Relaxed structures: HfZrGe2O8

One point defect at a time was put into HfZrGe2O8: O vacancy (site 2 of 2); Hf-on-Ge antisite (site 2 of 2); Zr interstitial. The perfect cell has 24 atoms. Its lattice was held, and the atoms relaxed.

HfZrGe2O8 (started in C2), relaxed in PBE (VASP) (doubtful: it relaxed to a cell whose proportions differ from the given one's by over 8%):
{"group": "I-4", "cell": {"a": 4.901, "c": 10.644}, "sites": [["Ge", "2b", 0, 0, 0.5], ["Ge", "2d", 0, 0.5, 0.75], ["Hf", "2a", 0, 0, 0], ["O", "8g", 0.1729, 0.2311, 0.8324], ["O", "8g", 0.1759, 0.7314, 0.4188], ["Zr", "2c", 0, 0.5, 0.25]]}

A neutral O vacancy (site 2 of 2) in HfZrGe2O8 (C2), 24-atom cell, relaxed in PBE (VASP) (doubtful: it relaxed to a cell whose proportions differ from the given one's by over 8%):
23
Lattice="-2.4503 -2.4503 -5.3219 2.4503 2.4503 -5.3219 4.9007 -4.9007 0" pbc="T T T"
Ge 4.665 -4.738 -10.447
O 1.306 -0.813 -9.797
Ge 4.908 -2.462 -7.961
Zr 2.43 0.012 -7.98
O 4.043 -3.811 -7.182
O 0.87 -1.174 -7.121
O 3.315 -6.024 -6.19
O 1.593 -3.762 -6.179
O 3.318 -1.137 -6.203
O 1.582 1.121 -6.191
Hf 0.019 -0.035 -5.371
Hf -0.103 -4.754 -5.338
Ge 2.479 -2.457 -5.317
O 3.851 -3.283 -4.492
O 1.168 -1.596 -4.446
O 1.156 -4.125 -3.588
O 3.848 -0.871 -3.564
O 3.79 -5.716 -3.529
O 1.151 0.834 -3.53
Ge 2.491 -0.032 -2.7
Zr 4.883 -2.556 -2.579
O 1.643 -1.349 -1.821
O 3.268 -3.59 -1.739

A neutral Hf-on-Ge antisite (site 2 of 2) in HfZrGe2O8 (C2), 24-atom cell, relaxed in r2SCAN (VASP):
24
Lattice="-2.4314 -2.4314 -5.267 2.4314 2.4314 -5.267 4.8629 -4.8629 0" pbc="T T T"
Hf 2.431 -2.431 -10.492
O 3.42 -3.941 -9.602
O 1.443 -0.922 -9.602
Zr 2.432 -4.804 -7.895
Zr 2.431 -0.059 -7.895
O 4.005 -3.665 -7.025
O 0.858 -1.198 -7.025
O 3.349 -5.861 -6.227
O 1.513 0.998 -6.227
O 1.559 -3.737 -6.108
O 3.303 -1.126 -6.108
Hf 0 0 -5.317
Ge 2.431 -2.431 -5.248
O 3.727 -3.308 -4.394
O 1.136 -1.555 -4.394
O 3.647 -5.797 -3.6
O 1.216 0.935 -3.6
O 1.219 -3.99 -3.488
O 3.644 -0.873 -3.488
Ge 2.474 -4.87 -2.64
Ge 2.388 0.007 -2.64
O 3.378 -3.675 -1.691
O 1.485 -1.188 -1.691
Hf 0 0 -0.011

A neutral Hf-on-Ge antisite (site 2 of 2) in HfZrGe2O8 (C2), 24-atom cell, relaxed in PBE (VASP) (doubtful: it relaxed to a cell whose proportions differ from the given one's by over 8%):
24
Lattice="-2.4503 -2.4503 -5.3219 2.4503 2.4503 -5.3219 4.9007 -4.9007 0" pbc="T T T"
Hf 2.45 -2.45 -10.598
O 3.446 -3.972 -9.704
O 1.455 -0.928 -9.704
Zr 2.456 -4.841 -7.978
Zr 2.445 -0.06 -7.978
O 4.032 -3.698 -7.102
O 0.869 -1.203 -7.102
O 3.376 -5.905 -6.29
O 1.525 1.005 -6.29
O 1.568 -3.772 -6.171
O 3.332 -1.129 -6.171
Hf 0 0 -5.375
Ge 2.45 -2.45 -5.302
O 3.761 -3.337 -4.44
O 1.139 -1.563 -4.44
O 3.679 -5.848 -3.635
O 1.222 0.947 -3.635
O 1.223 -4.014 -3.52
O 3.678 -0.886 -3.52
Ge 2.494 -4.906 -2.667
Ge 2.407 0.005 -2.667
O 3.412 -3.699 -1.712
O 1.488 -1.202 -1.712
Hf 0 0 -0.012
